Relaxed structures: CaPtAl

Films of CaPtAl with (10-10) faces were cut to different thicknesses. Each has the bulk's composition, and bare surfaces. Indices refer to the conventional cell of the ordered crystal (P-62m). The in-plane lattice was held at the bulk's, and all atoms relaxed.

CaPtAl (P-62m), relaxed in r2SCAN (VASP):
{"group": "P-62m", "cell": {"a": 6.892, "c": 4.305}, "sites": [["Al", "3g", 0, 0.2347, 0.5], ["Ca", "3f", 0, 0.5797, 0], ["Pt", "1a", 0, 0, 0], ["Pt", "2d", "1/3", "2/3", 0.5]]}

The (10-10) surface of CaPtAl (P-62m), 5.9 Å film, relaxed in r2SCAN (VASP):
9
Lattice="6.8925 0 0 0 4.3053 0 0 0 17.9779" pbc="T T F"
Ca 4.959 0 6.474
Pt 6.869 2.153 7.222
Al 2.573 2.153 7.628
Ca 0.573 0 8.989
Pt 3.486 0 8.989
Al 5.048 2.153 8.989
Al 2.573 2.153 10.35
Pt 6.869 2.153 10.756
Ca 4.959 0 11.504

The (10-10) surface of CaPtAl (P-62m), 5.9 Å film, relaxed in PBEsol (VASP):
9
Lattice="6.8405 0 0 0 4.287 0 0 0 17.9779" pbc="T T F"
Ca 4.934 0 6.494
Pt 6.816 2.144 7.228
Al 2.541 2.144 7.618
Ca 0.565 0 8.989
Pt 3.462 0 8.989
Al 5.014 2.144 8.989
Al 2.541 2.144 10.36
Pt 6.816 2.144 10.75
Ca 4.934 0 11.484

The (10-10) surface of CaPtAl (P-62m), 11.8 Å film, relaxed in r2SCAN (VASP):
18
Lattice="6.8925 0 0 0 4.3053 0 0 0 23.9021" pbc="T T F"
Ca 4.982 0 6.46
Pt 6.872 2.153 7.186
Al 2.541 2.153 7.705
Ca 0.557 0 8.938
Al 5.054 2.153 8.919
Pt 3.456 0 8.956
Al 2.63 2.153 10.426
Pt 0.028 2.153 10.948
Ca 4.897 0 11.44
Ca 1.45 0 12.462
Pt 3.474 2.153 12.954
Al 6.076 2.153 13.476
Pt 0.01 0 14.946
Ca 4.003 0 14.964
Al 1.608 2.153 14.983
Al 5.987 2.153 16.198
Pt 3.426 2.153 16.717
Ca 1.536 0 17.442

The (10-10) surface of CaPtAl (P-62m), 11.8 Å film, relaxed in PBEsol (VASP):
18
Lattice="6.8405 0 0 0 4.287 0 0 0 23.9021" pbc="T T F"
Ca 4.958 0 6.507
Pt 6.82 2.144 7.216
Al 2.515 2.144 7.709
Ca 0.552 0 8.962
Pt 3.432 0 8.97
Al 5.028 2.144 8.965
Al 2.602 2.144 10.446
Pt 0.022 2.144 10.95
Ca 4.854 0 11.446
Ca 1.434 0 12.456
Pt 3.442 2.144 12.952
Al 6.022 2.144 13.457
Pt 0.012 0 14.932
Ca 3.972 0 14.94
Al 1.608 2.144 14.937
Al 5.935 2.144 16.193
Pt 3.399 2.144 16.686
Ca 1.538 0 17.395

The (10-10) surface of CaPtAl (P-62m), 17.8 Å film, relaxed in r2SCAN (VASP):
27
Lattice="6.8925 0 0 0 4.3053 0 0 0 29.8263" pbc="T T F"
Ca 4.991 0 6.395
Pt 6.871 2.153 7.163
Al 2.541 2.153 7.644
Ca 0.556 0 8.901
Pt 3.456 0 8.905
Al 5.047 2.153 8.883
Al 2.629 2.153 10.369
Pt 0.013 2.153 10.912
Ca 4.897 0 11.409
Ca 1.441 0 12.412
Pt 3.463 2.153 12.89
Al 6.076 2.153 13.497
Pt 0.003 0 14.913
Ca 4.004 0 14.913
Al 1.629 2.153 14.913
Al 6.076 2.153 16.33
Pt 3.463 2.153 16.937
Ca 1.441 0 17.414
Ca 4.897 0 18.417
Pt 0.013 2.153 18.914
Al 2.629 2.153 19.457
Ca 0.556 0 20.925
Pt 3.456 0 20.921
Al 5.047 2.153 20.943
Al 2.541 2.153 22.182
Pt 6.871 2.153 22.663
Ca 4.991 0 23.431

The (10-10) surface of CaPtAl (P-62m), 17.8 Å film, relaxed in PBEsol (VASP):
27
Lattice="6.8405 0 0 0 4.287 0 0 0 29.8263" pbc="T T F"
Ca 4.97 0 6.469
Pt 6.822 2.144 7.221
Al 2.519 2.144 7.672
Pt 3.436 0 8.947
Ca 0.554 0 8.953
Al 5.025 2.144 8.953
Al 2.6 2.144 10.414
Pt 0.009 2.144 10.946
Ca 4.855 0 11.443
Ca 1.425 0 12.434
Pt 3.429 2.144 12.912
Al 6.02 2.144 13.495
Ca 3.97 0 14.913
Pt 6.836 0 14.913
Al 1.629 2.144 14.913
Al 6.02 2.144 16.331
Pt 3.429 2.144 16.914
Ca 1.425 0 17.392
Ca 4.855 0 18.383
Pt 0.009 2.144 18.88
Al 2.6 2.144 19.413
Ca 0.554 0 20.874
Pt 3.436 0 20.88
Al 5.025 2.144 20.873
Al 2.519 2.144 22.154
Pt 6.822 2.144 22.606
Ca 4.97 0 23.358
